Relaxed structures: In4GaP3As2

One point defect at a time was put into In4GaP3As2: Ga-on-P antisite (site 2 of 3); P-on-As antisite (next to 4 In); P-on-In antisite (site 1 of 4). The perfect cell has 30 atoms. Its lattice was held, and the atoms relaxed.

In4GaP3As2 (Cm), relaxed in PBEsol (VASP):
{"group": "Cm", "cell": {"a": 7.196, "b": 4.155, "c": 17.187, "beta": 98.02}, "sites": [["As", "2a", 0.3544, 0, 0.0629], ["As", "2a", 0.4507, 0.5, 0.8521], ["Ga", "2a", 0.4022, 0, 0.2071], ["In", "2a", 0.002, 0, 0.0059], ["In", "2a", 0.0981, 0.5, 0.7944], ["In", "2a", 0.1984, 0, 0.5951], ["In", "2a", 0.2985, 0.5, 0.3956], ["P", "2a", 0.0485, 0.5, 0.6454], ["P", "2a", 0.1486, 0, 0.4459], ["P", "2a", 0.2484, 0.5, 0.2456]]}

A neutral Ga-on-P antisite (site 2 of 3) in In4GaP3As2 (Cm), 30-atom cell, spin-polarized, relaxed in PBEsol (VASP):
30
Lattice="0 -7.196 0 -6.2319 3.598 0 2.0773 -1.1993 -17.0188" pbc="T T T"
In -0.003 -4.798 -16.912
In -2.078 -1.197 -16.912
In -4.152 2.397 -16.927
As -4.154 -2.403 -15.966
As 0.004 -2.397 -15.966
As -2.081 1.202 -15.958
Ga -4.158 -2.406 -13.516
Ga 0.005 -2.392 -13.516
Ga -2.09 1.207 -13.509
P -2.071 -3.589 -12.878
P -4.159 -0.01 -12.878
P -0.015 0.009 -12.882
In -2.063 -3.578 -10.32
In -4.164 -0.023 -10.32
In -0.018 0.01 -10.329
P -0.007 -4.8 -9.439
P -2.079 -1.192 -9.439
Ga -4.155 2.399 -9.378
In 0.004 -4.8 -6.886
In -2.073 -1.201 -6.886
In -4.145 2.393 -6.797
P -4.15 -2.384 -6.004
P -0.01 -2.41 -6.004
P -2.054 1.186 -5.999
In -4.151 -2.38 -3.475
In -0.014 -2.411 -3.475
In -2.062 1.191 -3.472
As -2.089 -3.606 -2.507
As -4.153 0.014 -2.507
As 0.016 -0.009 -2.518

A neutral P-on-As antisite (next to 4 In) in In4GaP3As2 (Cm), 30-atom cell, relaxed in PBEsol (VASP):
30
Lattice="0 -7.196 0 -6.2319 3.598 0 2.0773 -1.1993 -17.0188" pbc="T T T"
In -2.076 -1.2 -16.999
In 0.001 -4.798 -16.922
In -4.154 2.399 -16.922
As -4.14 -2.391 -15.967
As -0.013 -2.391 -15.967
As -2.077 1.183 -15.967
Ga -4.149 -2.393 -13.509
Ga -0.008 -2.394 -13.509
Ga -2.079 1.192 -13.509
P 0.003 -7.193 -12.845
P -2.079 -3.602 -12.845
P -4.16 0.003 -12.841
In 0.001 -7.195 -10.287
In -2.078 -3.6 -10.287
In -4.156 0.001 -10.281
P -4.155 -4.795 -9.42
P -0.002 -4.798 -9.42
P -2.075 -1.2 -9.425
In -4.154 -4.795 -6.875
In -0.002 -4.799 -6.875
In -2.075 -1.201 -6.879
P -4.154 -2.393 -6.013
P 0.005 -2.402 -6.013
P -2.082 1.195 -6.013
In 0.045 -2.424 -3.47
In -4.154 -2.347 -3.47
In -2.122 1.173 -3.47
As -2.077 -3.599 -2.523
P -4.155 0 -2.531
As 0.001 0 -2.523

A neutral P-on-In antisite (site 1 of 4) in In4GaP3As2 (Cm), 30-atom cell, spin-polarized, relaxed in PBEsol (VASP):
30
Lattice="0 -7.196 0 -6.2319 3.598 0 2.0773 -1.1993 -17.0188" pbc="T T T"
In -0.003 -4.799 -16.965
In -2.077 -1.195 -16.965
P -4.151 2.397 -16.817
As -4.155 -2.543 -15.937
As 0.125 -2.326 -15.937
As -2.204 1.272 -15.926
Ga -4.148 -2.432 -13.462
Ga 0.032 -2.388 -13.462
Ga -2.095 1.209 -13.453
P -2.062 -3.595 -12.839
P -4.15 -0.015 -12.839
P 0 0 -12.841
In -2.08 -3.596 -10.278
In -4.158 0.001 -10.278
In -0.005 0.003 -10.285
P -0.004 -4.796 -9.439
P -2.081 -1.196 -9.439
P -4.161 2.403 -9.44
In 0.005 -4.807 -6.895
In -2.067 -1.199 -6.895
In -4.16 2.402 -6.895
P -4.143 -2.395 -6.051
P 0.003 -2.411 -6.051
P -2.082 1.202 -6.06
In -4.198 -2.417 -3.513
In -0.006 -2.352 -3.513
In -2.043 1.18 -3.52
As -2.083 -3.597 -2.56
As -4.159 0.005 -2.56
As -0.009 0.005 -2.457
